Computed properties of TiV2Sb (P42/mmc)

The starting structure is a calculated one from the Open Quantum Materials Database.

How was it computed?
The geometry is from r2SCAN (our DFT code, 500 eV cutoff) under symmetry constraints. Values from the hybrid HSE06 (our DFT code), PBEsol (our DFT code) and the machine-learned potential SevenNet-0 follow a separate relaxation.

Computing times, on virtual CPUs of a shared AMD EPYC server
Method | k-points | One run
r2SCAN (our DFT code) | 8×8×8 | 62 s on 1 CPU
PBEsol (our DFT code) | 8×8×8 | 34 s on 1 CPU
r2SCAN+D3(BJ) (our DFT code) | 8×8×8 | 47 s on 1 CPU
HSE06 (our DFT code) | 7×7×7 | 62 s on 6 CPUs
SevenNet-0 | n/a | under 1 s on 1 CPU
PBEsol+DMFT (w2dynamics) | 8×8×8 | not given
One run is the wall time to compute the 8-atom cell from scratch, at fixed geometry with those k-points, plus any analysis of its bands, orbitals and charges, which differs between methods. DMFT's k-points and times are for primitive cells, which can have fewer atoms, and one run covers its bands and all the iterations of its loop.

HSE06 tends to make a metal's bands too wide and its moments too large, so a GGA is often nearer to measurement. The density of states is a broadened average over interpolated bands, and can be 20% or more from the value at the Fermi level itself.

Where are the atoms?
The crystal is tetragonal (P42/mmc). Its primitive cell in extended XYZ format, in Å:
8
Lattice="5.0171 0 0 0 5.0171 0 0 0 4.969" pbc="T T T"
Ti 0 0 1.242
Ti 0 0 3.727
V 1.271 2.509 2.485
V 3.746 2.509 2.485
V 2.509 1.271 0
V 2.509 3.746 0
Sb 0 2.509 0
Sb 2.509 0 2.485

What is known of its stability?
At 0 K, PBEsol finds an imaginary vibration in a supercell of 96 atoms, which may only come from too few k-points, though PBEsol in the program Quantum ESPRESSO finds no imaginary vibration at the zone centre.

What does the calculation predict?
Property | r2SCAN | HSE06 | PBEsol | SevenNet-0
Formation energy (eV/atom) | −0.291 | −0.340 | −0.288 | −0.232
Volume per atom (Å³) | 15.63 | 15.45 | 15.26 | 15.60
Bulk modulus (GPa) | n/a | n/a | 166 | 153
Density of states at E_F (states/eV per atom) | 1.22 | 0.75 | 1.25 | n/a
Highest phonon at Γ (cm⁻¹) | n/a | 326 | 317 | 306

It has no band gap in r2SCAN, and the states at the Fermi level are mainly V d and Ti d. It has none in HSE06 either. Dynamical mean-field theory (PBEsol+DMFT in w2dynamics; U = 3.7 eV and J = 0.57 eV on Ti d; U = 4.9 eV and J = 0.64 eV on V d; a static U of 2 eV on Sb p) describes the paramagnet at 600 K. Such results depend on U and J, and some true Mott insulators stay metals. The paramagnet is a Fermi liquid. It has a mass enhancement of 1.4 and no large unscreened d moment.